Crystal record: RuP4 (C2221)

This crystal was modelled from FeP4 (C2221) by replacing Fe by Ru.

Our DFT code relaxed the cell in HSE06, with our DFT code's soft PAW datasets, plane waves to 420 eV, Gaussian smearing of 0.02 eV. A copy was also relaxed with r2SCAN (our DFT code), the machine-learned potential SevenNet-0 and OFR2 (VASP).

Computing times, on virtual CPUs of a shared AMD EPYC server
Method | k-points | One run
HSE06 (our DFT code) | 5×5×4 | 69 s on 2 CPUs
r2SCAN (our DFT code) | 5×5×4 | 35 s on 1 CPU
OFR2 (VASP) | 5×5×4 | not given
LAK (VASP) | 5×5×4 | not given
DD-RSH-CAM (our DFT code) | 3×3×3 | 40 s on 1 CPU
SevenNet-0 | n/a | under 1 s on 1 CPU
PBEsol+DMFT (w2dynamics) | 8×6×8 | not given
One run is the wall time to compute the 10-atom cell from scratch, at fixed geometry with those k-points, plus any analysis of its bands, orbitals and charges, which differs between methods. One run of DD-RSH-CAM (our DFT code) leaves out the run for its permittivity. DMFT's k-points and times are for primitive cells, which can have fewer atoms, and one run covers its bands and all the iterations of its loop.

The formation energy's elemental references include orthorhombic P. OFR2 is an orbital-free form of r2SCAN, made for metals, which takes the density's Laplacian in place of the kinetic energy density. OFR2 typically makes a semiconductor's gap 1.0 eV too narrow.

Property | HSE06 | r2SCAN | SevenNet-0 | OFR2
Band gap (eV) | 1.53 | 0.95 | n/a | 0.83
Formation energy (eV/atom) | −0.583 | −0.495 | −0.484 | −0.459
Volume per atom (Å³) | 15.27 | 15.53 | 15.65 | 15.47
Bulk modulus (GPa) | n/a | n/a | 140 | n/a
Harmonic-mean electron mass (m_e) | n/a | 0.334 | n/a | 0.344
Harmonic-mean hole mass (m_e) | n/a | 0.38 | n/a | 0.40
Shear modulus (GPa) | n/a | n/a | 31 | n/a
Debye temperature from elasticity (K) | n/a | n/a | 341 | n/a
Highest TO phonon at Γ (cm⁻¹) | 546 | 527 | 363 | n/a

In HSE06 the gap is indirect. PBEsol in our DFT code disagrees on the shear modulus, giving 111 GPa. Dynamical mean-field theory (PBEsol+DMFT in w2dynamics; U = 4.7 eV and J = 0.62 eV on Ru d; a static U of 2 eV on P p) describes the paramagnet at 600 K. Such results depend on U and J, and a gap is typically 0.6 eV off. The paramagnet is an insulator, whose states are 49% Ru d just below the gap and 22% just above. It has a gap of about 1.0 eV and no large unscreened d moment.

A sample of this composition has been made, with a cell that fits P-1 (Braun et al., 1978).

At 0 K, HSE06 finds no imaginary vibration at the zone centre.

data_RuP4
_symmetry_space_group_name_H-M 'C2221'
_symmetry_Int_Tables_number 20
_cell_length_a 5.109
_cell_length_b 10.562
_cell_length_c 5.661
_cell_angle_alpha 90
_cell_angle_beta 90
_cell_angle_gamma 90
loop_
_atom_site_label
_atom_site_fract_x
_atom_site_fract_y
_atom_site_fract_z
P1 0.1777 0.1793 0.1423
P2 0.2044 0.4885 0.1951
Ru1 0 0.1695 0.75